Computed properties of SiGe5 (P63mc)

SiGe5 was derived from SnGe5 (P63mc; itself made from Ge by substitution) by replacing Sn by Si.

Our DFT code relaxed the cell in r2SCAN, with our DFT code's soft PAW datasets, plane waves to 500 eV, Gaussian smearing of 0.1 eV. That geometry also served for the hybrid HSE06 (our DFT code).

Computing times, on virtual CPUs of a shared AMD EPYC server
Method | k-points | One run
r2SCAN (our DFT code) | 9×9×2 | 1.7 min on 1 CPU
TASK (GPAW) | 9×9×2 | not given
HSE06 (our DFT code) | 9×9×2 | 2 min on 8 CPUs
One run is the wall time to compute the 12-atom cell from scratch, at fixed geometry with those k-points, plus any analysis of its bands, orbitals and charges, which differs between methods.

For the thermal conductivity, force constants were fitted to randomly displaced supercells, with k-meshes of their own, for the phonons' Boltzmann equation with three-phonon, four-phonon and isotope scattering. The crystal is perfect, ordered and at its 0 K volume, and conduction and scattering by electrons are left out. With r2SCAN or PBEsol, half of about 90 measured crystals came within a fifth and nine in ten within a factor of 2, not counting the softest and most anharmonic, for which no value is given. Where a gap was too narrow for Born charges, long-range dipole forces are left out, which in tests changed a value by up to about 10%. A random alloy can conduct several times less than an ordered one, and tens of times less if its masses differ widely. A learned potential lacks long-range dipole forces, and is typically 10 to 25% from DFT.

Band gap (eV): r2SCAN gives 0.30, HSE06 gives 0.59
Formation energy (eV/atom): r2SCAN gives 0.024
Volume per atom (Å³): r2SCAN gives 22.29
Mean lattice thermal conductivity at 300 K (W/(m K)): r2SCAN gives 44.2

In r2SCAN the valence edge is mainly Ge p; the conduction edge is mainly Ge s and Ge p. The machine-learned potential PET-OMAD-S disagrees on the mean lattice thermal conductivity at 300 K, giving 27.8 W/(m K). Local-orbital PBEsol in the program CP2K disagrees on the band gap, giving 0.00 eV.

At 0 K, r2SCAN finds no imaginary vibration at the zone centre. In r2SCAN it is unstable against its elements.

Hexagonal, P63mc (No. 186), with a = 3.964 Å, c = 19.653 Å
Ge 2b (1/3, 2/3, 0.1870), 2b (2/3, 1/3, 0.1438), 2b (1/3, 2/3, 0.3123), 2b (2/3, 1/3, 0.3551), 2b (2/3, 1/3, 0.4809)
Si 2b (2/3, 1/3, 0.0209)